Relaxed structures: Pb2SeTe

Films of Pb2SeTe with (010) faces were cut to different thicknesses. Each has the bulk's composition, and bare surfaces. Indices refer to the conventional cell of the ordered crystal (C2/m). On the cubic axes of the simpler crystal in which Se and Te aren't told apart, (010) is of the type {110}. The in-plane lattice was held at the bulk's, and all atoms relaxed.

Pb2SeTe (C2/m), relaxed in HSE06 (our DFT code):
{"group": "C2/m", "cell": {"a": 7.761, "b": 13.501, "c": 7.766, "beta": 109.43}, "sites": [["Pb", "4i", 0.2277, 0, 0.2462], ["Pb", "8j", 0.2418, 0.1674, 0.7562], ["Se", "2c", 0, 0, 0.5], ["Se", "4g", 0, 0.1728, 0], ["Te", "2b", 0, 0.5, 0], ["Te", "4h", 0, 0.3394, 0.5]]}

Pb2SeTe (C2/m), relaxed in LDA (CP2K):
{"group": "C2/m", "cell": {"a": 7.555, "b": 13.146, "c": 7.57, "beta": 109.46}, "sites": [["Pb", "4i", 0.2249, 0, 0.2421], ["Pb", "8j", 0.2404, 0.1673, 0.7546], ["Se", "2c", 0, 0, 0.5], ["Se", "4g", 0, 0.1735, 0], ["Te", "2b", 0, 0.5, 0], ["Te", "4h", 0, 0.3403, 0.5]]}

The (010) surface of Pb2SeTe (C2/m), 4.4 Å film, relaxed in HSE06 (our DFT code):
8
Lattice="7.7647 0.024 0 -2.601 7.3158 0 0 0 15.4137" pbc="T T F"
Te 2.582 3.67 6.587
Pb 5.253 1.8 6.794
Pb -0.09 5.539 6.794
Se 0 0 6.892
Se -1.301 3.658 8.522
Pb 1.211 1.882 8.619
Pb 3.953 5.458 8.619
Te 3.882 0.012 8.827

The (010) surface of Pb2SeTe (C2/m), 4.4 Å film, relaxed in PBEsol (our DFT code):
8
Lattice="7.6813 0.0223 0 -2.5744 7.2265 0 0 0 15.4137" pbc="T T F"
Te 2.553 3.624 6.527
Se 0 0 6.809
Pb 5.193 1.784 6.849
Pb -0.086 5.465 6.849
Pb 1.201 1.851 8.565
Se -1.287 3.613 8.604
Pb 3.906 5.397 8.565
Te 3.841 0.011 8.886

The (010) surface of Pb2SeTe (C2/m), 4.4 Å film, relaxed in r2SCAN (our DFT code):
8
Lattice="7.7852 0.0207 0 -2.611 7.3226 0 0 0 15.4137" pbc="T T F"
Te 2.587 3.672 6.595
Pb 5.268 1.794 6.774
Pb -0.094 5.549 6.774
Se 0 0 6.912
Se -1.305 3.661 8.502
Pb 1.211 1.888 8.64
Pb 3.963 5.456 8.64
Te 3.893 0.01 8.818

The (010) surface of Pb2SeTe (C2/m), 4.4 Å film, relaxed in LDA (CP2K):
8
Lattice="7.5723 0.0221 0 -2.5378 7.1188 0 0 0 15.4137" pbc="T T F"
Te 2.517 3.57 6.541
Se 0 0 6.814
Pb 5.124 1.761 6.865
Pb -0.089 5.38 6.865
Pb 1.18 1.82 8.549
Pb 3.855 5.321 8.549
Se -1.269 3.559 8.599
Te 3.786 0.011 8.873

The (010) surface of Pb2SeTe (C2/m), 11.1 Å film, relaxed in HSE06 (our DFT code):
20
Lattice="7.7647 0.024 0 -2.601 7.3158 0 0 0 22.0771" pbc="T T F"
Te 2.582 3.67 6.416
Pb 5.333 1.845 6.733
Pb -0.169 5.495 6.733
Se 0 0 6.757
Pb 1.26 1.879 8.644
Pb 3.903 5.46 8.644
Se -1.301 3.658 8.684
Te 3.882 0.012 8.764
Te 0 0 11.039
Pb 5.099 2.014 11.039
Se 2.582 3.67 11.039
Pb 0.065 5.326 11.039
Te 3.882 0.012 13.313
Pb 1.26 1.879 13.433
Se -1.301 3.658 13.393
Pb 3.903 5.46 13.433
Se 0 0 15.32
Pb 5.333 1.845 15.344
Pb -0.169 5.495 15.344
Te 2.582 3.67 15.661

The (010) surface of Pb2SeTe (C2/m), 11.1 Å film, relaxed in PBEsol (our DFT code):
20
Lattice="7.6813 0.0223 0 -2.5744 7.2265 0 0 0 22.0771" pbc="T T F"
Te 2.553 3.624 6.464
Se 0 0 6.806
Pb 5.277 1.825 6.78
Pb -0.17 5.424 6.78
Pb 1.253 1.87 8.695
Se -1.287 3.613 8.745
Pb 3.854 5.379 8.695
Te 3.841 0.011 8.808
Te 0 0 11.039
Pb 5.075 1.987 11.039
Se 2.553 3.624 11.039
Pb 0.032 5.262 11.039
Te 3.841 0.011 13.269
Se -1.287 3.613 13.332
Pb 1.253 1.87 13.382
Pb 3.854 5.379 13.382
Se 0 0 15.271
Pb 5.277 1.825 15.297
Pb -0.17 5.424 15.297
Te 2.553 3.624 15.613

The (010) surface of Pb2SeTe (C2/m), 11.1 Å film, relaxed in r2SCAN (our DFT code):
20
Lattice="7.7852 0.0207 0 -2.611 7.3226 0 0 0 22.0771" pbc="T T F"
Te 2.587 3.672 6.404
Pb 5.352 1.846 6.721
Pb -0.178 5.497 6.721
Se 0 0 6.753
Pb 1.265 1.883 8.641
Pb 3.91 5.46 8.641
Se -1.305 3.661 8.683
Te 3.893 0.01 8.756
Te 0 0 11.039
Pb 5.114 2.016 11.039
Se 2.587 3.672 11.039
Pb 0.06 5.328 11.039
Te 3.893 0.01 13.321
Pb 1.265 1.883 13.436
Se -1.305 3.661 13.394
Pb 3.91 5.46 13.436
Se 0 0 15.324
Pb 5.352 1.846 15.357
Pb -0.178 5.497 15.357
Te 2.587 3.672 15.673

The (010) surface of Pb2SeTe (C2/m), 11.1 Å film, relaxed in LDA (CP2K):
20
Lattice="7.5723 0.0221 0 -2.5378 7.1188 0 0 0 22.0771" pbc="T T F"
Te 2.517 3.57 6.533
Pb 5.209 1.803 6.838
Pb -0.175 5.338 6.838
Se 0 0 6.873
Pb 1.234 1.841 8.73
Pb 3.8 5.3 8.73
Te 3.786 0.011 8.834
Se -1.269 3.559 8.779
Te 0 0 11.039
Pb 4.999 1.959 11.039
Se 2.517 3.57 11.039
Pb 0.036 5.182 11.039
Te 3.786 0.011 13.243
Pb 1.234 1.841 13.347
Se -1.269 3.559 13.298
Pb 3.8 5.3 13.347
Se 0 0 15.204
Pb 5.209 1.803 15.239
Pb -0.175 5.338 15.239
Te 2.517 3.57 15.544

The (010) surface of Pb2SeTe (C2/m), 17.8 Å film, relaxed in HSE06 (our DFT code):
32
Lattice="7.7647 0.024 0 -2.601 7.3158 0 0 0 28.7404" pbc="T T F"
Te 2.582 3.67 6.196
Se 0 0 6.556
Pb 5.284 1.862 6.566
Pb -0.12 5.478 6.566
Pb 1.242 1.867 8.34
Pb 3.922 5.473 8.34
Se -1.301 3.658 8.444
Te 3.882 0.012 8.556
Te 0 0 10.927
Pb 5.164 1.985 11.125
Se 2.582 3.67 11.109
Pb -0.001 5.355 11.125
Pb 1.247 1.926 13.036
Pb 3.916 5.414 13.036
Te 3.882 0.012 13.135
Se -1.301 3.658 13.135
Se 0 0 15.605
Te 2.582 3.67 15.606
Pb 5.217 1.756 15.704
Pb -0.053 5.584 15.704
Se 3.882 0.012 17.631
Pb 1.3 1.697 17.616
Pb 3.864 5.643 17.616
Te -1.301 3.658 17.813
Te 2.582 3.67 20.184
Se 0 0 20.297
Pb 5.222 1.815 20.401
Pb -0.059 5.525 20.401
Pb 1.18 1.82 22.174
Se -1.301 3.658 22.184
Pb 3.983 5.52 22.174
Te 3.882 0.012 22.544

The (010) surface of Pb2SeTe (C2/m), 17.8 Å film, relaxed in PBEsol (our DFT code):
32
Lattice="7.6813 0.0223 0 -2.5744 7.2265 0 0 0 28.7404" pbc="T T F"
Te 2.553 3.624 6.341
Se 0 0 6.719
Pb 5.245 1.832 6.773
Pb -0.138 5.417 6.773
Pb 1.249 1.872 8.519
Pb 3.857 5.377 8.519
Se -1.287 3.613 8.685
Te 3.841 0.011 8.777
Te 0 0 10.965
Se 2.553 3.624 11.097
Pb 5.117 1.985 11.188
Pb -0.01 5.264 11.188
Pb 1.227 1.888 13.092
Pb 3.88 5.361 13.092
Te 3.841 0.011 13.193
Se -1.287 3.613 13.281
Se 0 0 15.46
Te 2.553 3.624 15.547
Pb 5.167 1.747 15.649
Pb -0.06 5.501 15.649
Se 3.841 0.011 17.643
Pb 1.278 1.651 17.552
Pb 3.829 5.598 17.552
Te -1.287 3.613 17.775
Te 2.553 3.624 19.964
Se 0 0 20.056
Pb 5.145 1.763 20.222
Pb -0.038 5.485 20.222
Pb 1.149 1.803 21.968
Se -1.287 3.613 22.021
Pb 3.958 5.445 21.968
Te 3.841 0.011 22.399

The (010) surface of Pb2SeTe (C2/m), 17.8 Å film, relaxed in r2SCAN (our DFT code):
32
Lattice="7.7852 0.0207 0 -2.611 7.3226 0 0 0 28.7404" pbc="T T F"
Te 2.587 3.672 6.187
Se 0 0 6.565
Pb 5.306 1.86 6.561
Pb -0.132 5.483 6.561
Pb 1.25 1.877 8.347
Pb 3.924 5.466 8.347
Se -1.305 3.661 8.451
Te 3.893 0.01 8.556
Te 0 0 10.925
Pb 5.179 1.992 11.12
Se 2.587 3.672 11.099
Pb -0.004 5.352 11.12
Pb 1.249 1.925 13.041
Pb 3.926 5.419 13.041
Te 3.893 0.01 13.133
Se -1.305 3.661 13.149
Se 0 0 15.592
Te 2.587 3.672 15.607
Pb 5.231 1.757 15.699
Pb -0.057 5.586 15.699
Se 3.893 0.01 17.641
Pb 1.301 1.691 17.62
Pb 3.873 5.653 17.62
Te -1.305 3.661 17.815
Te 2.587 3.672 20.185
Se 0 0 20.289
Pb 5.229 1.805 20.393
Pb -0.055 5.539 20.393
Pb 1.173 1.822 22.179
Se -1.305 3.661 22.175
Pb 4.001 5.521 22.179
Te 3.893 0.01 22.553

The (010) surface of Pb2SeTe (C2/m), 17.8 Å film, relaxed in LDA (CP2K):
32
Lattice="7.5723 0.0221 0 -2.5378 7.1188 0 0 0 28.7404" pbc="T T F"
Te 2.517 3.57 6.449
Se 0 0 6.819
Pb 5.176 1.809 6.882
Pb -0.141 5.332 6.882
Pb 1.229 1.843 8.584
Pb 3.805 5.297 8.584
Se -1.269 3.559 8.767
Te 3.786 0.011 8.851
Te 0 0 11.01
Se 2.517 3.57 11.137
Pb 5.044 1.955 11.251
Pb -0.01 5.185 11.251
Pb 1.211 1.862 13.086
Pb 3.824 5.279 13.086
Te 3.786 0.011 13.216
Se -1.269 3.559 13.296
Se 0 0 15.444
Te 2.517 3.57 15.525
Pb 5.092 1.719 15.654
Pb -0.058 5.422 15.654
Pb 1.259 1.626 17.49
Pb 3.775 5.515 17.49
Se 3.786 0.011 17.603
Te -1.269 3.559 17.73
Te 2.517 3.57 19.89
Se 0 0 19.973
Pb 5.074 1.738 20.156
Pb -0.04 5.403 20.156
Pb 1.128 1.773 21.858
Se -1.269 3.559 21.921
Pb 3.907 5.368 21.858
Te 3.786 0.011 22.292
